Relaxed structures: Rb2AgNiF6

In Rb2AgNiF6, every Ag atom was replaced by Li, Na, Cu or Au. Each began in the structure of Rb2AgNiF6, and the atoms and the lattice relaxed within its symmetry.

Rb2AgNiF6 (Fm-3m), spin-polarized, relaxed in r2SCAN (VASP):
{"group": "Fm-3m", "cell": {"a": 8.41}, "sites": [["Ag", "4a", 0, 0, 0], ["F", "24e", 0, 0, 0.2694], ["Ni", "4b", 0, 0, 0.5], ["Rb", "8c", 0.25, 0.25, 0.25]]}

Rb2AgNiF6 (Fm-3m), spin-polarized, relaxed in PBEsol (Quantum ESPRESSO):
{"group": "Fm-3m", "cell": {"a": 8.393}, "sites": [["Ag", "4a", 0, 0, 0], ["F", "24e", 0, 0, 0.2718], ["Ni", "4b", 0, 0, 0.5], ["Rb", "8c", 0.25, 0.25, 0.25]]}

Rb2LiNiF6 (Fm-3m), spin-polarized, unstable to distortion according to a learned potential, relaxed in r2SCAN (VASP):
{"group": "Fm-3m", "cell": {"a": 8.085}, "sites": [["F", "24e", 0, 0, 0.2652], ["Li", "4a", 0, 0, 0], ["Ni", "4b", 0, 0, 0.5], ["Rb", "8c", 0.25, 0.25, 0.25]]}

Rb2LiNiF6 (Fm-3m), spin-polarized, unstable to distortion according to a learned potential, relaxed in PBEsol (Quantum ESPRESSO):
{"group": "Fm-3m", "cell": {"a": 8.087}, "sites": [["F", "24e", 0, 0, 0.2658], ["Li", "4a", 0, 0, 0], ["Ni", "4b", 0, 0, 0.5], ["Rb", "8c", 0.25, 0.25, 0.25]]}

Rb2NaNiF6 (Fm-3m), spin-polarized, relaxed in r2SCAN (VASP):
{"group": "Fm-3m", "cell": {"a": 8.312}, "sites": [["F", "24e", 0, 0, 0.2732], ["Na", "4a", 0, 0, 0], ["Ni", "4b", 0, 0, 0.5], ["Rb", "8c", 0.25, 0.25, 0.25]]}

Rb2NaNiF6 (Fm-3m), spin-polarized, relaxed in PBEsol (Quantum ESPRESSO):
{"group": "Fm-3m", "cell": {"a": 8.338}, "sites": [["F", "24e", 0, 0, 0.2743], ["Na", "4a", 0, 0, 0], ["Ni", "4b", 0, 0, 0.5], ["Rb", "8c", 0.25, 0.25, 0.25]]}

Rb2CuNiF6 (Fm-3m), spin-polarized, unstable to distortion according to a learned potential, relaxed in r2SCAN (VASP):
{"group": "Fm-3m", "cell": {"a": 8.141}, "sites": [["Cu", "4a", 0, 0, 0], ["F", "24e", 0, 0, 0.2534], ["Ni", "4b", 0, 0, 0.5], ["Rb", "8c", 0.25, 0.25, 0.25]]}

Rb2CuNiF6 (Fm-3m), spin-polarized, unstable to distortion according to a learned potential, relaxed in PBEsol (Quantum ESPRESSO) (doubtful):
{"group": "Fm-3m", "cell": {"a": 8.093}, "sites": [["Cu", "4a", 0, 0, 0], ["F", "24e", 0, 0, 0.2552], ["Ni", "4b", 0, 0, 0.5], ["Rb", "8c", 0.25, 0.25, 0.25]]}

Rb2AuNiF6 (Fm-3m), spin-polarized, unstable to distortion according to a learned potential, relaxed in r2SCAN (VASP) (doubtful):
{"group": "Fm-3m", "cell": {"a": 8.485}, "sites": [["Au", "4a", 0, 0, 0], ["F", "24e", 0, 0, 0.2693], ["Ni", "4b", 0, 0, 0.5], ["Rb", "8c", 0.25, 0.25, 0.25]]}

Rb2AuNiF6 (Fm-3m), spin-polarized, unstable to distortion according to a learned potential, relaxed in PBEsol (Quantum ESPRESSO):
{"group": "Fm-3m", "cell": {"a": 8.447}, "sites": [["Au", "4a", 0, 0, 0], ["F", "24e", 0, 0, 0.2715], ["Ni", "4b", 0, 0, 0.5], ["Rb", "8c", 0.25, 0.25, 0.25]]}

Rb2AuNiF6 (Fm-3m), held on the lattice of Rb2AgNiF6, spin-polarized, relaxed in r2SCAN (VASP):
{"group": "Fm-3m", "cell": {"a": 8.411}, "sites": [["Au", "4a", 0, 0, 0], ["F", "24e", 0, 0, 0.269], ["Ni", "4b", 0, 0, 0.5], ["Rb", "8c", 0.25, 0.25, 0.25]]}

Rb2AuNiF6 (Fm-3m), held on the lattice of Rb2AgNiF6, spin-polarized, relaxed in PBEsol (Quantum ESPRESSO):
{"group": "Fm-3m", "cell": {"a": 8.393}, "sites": [["Au", "4a", 0, 0, 0], ["F", "24e", 0, 0, 0.271], ["Ni", "4b", 0, 0, 0.5], ["Rb", "8c", 0.25, 0.25, 0.25]]}
